Relaxed structures: Mn3WO6

In Mn3WO6, every W atom was replaced by S or Se. Each began in the structure of Mn3WO6, and the atoms and the lattice relaxed within its symmetry.

Mn3SeO6 (R3), held on the lattice of Mn3WO6, spin-polarized, relaxed in PBEsol (VASP):
{"group": "R3", "cell": {"a": 5.204, "c": 14.009}, "sites": [["Mn", "3a", 0, 0, 0.5081], ["Mn", "3a", 0, 0, 0.7728], ["Mn", "3a", 0, 0, 0.9722], ["O", "9b", 0.058, 0.3551, 0.0462], ["O", "9b", 0.0627, 0.6892, 0.5588], ["Se", "3a", 0, 0, 0.3007]]}
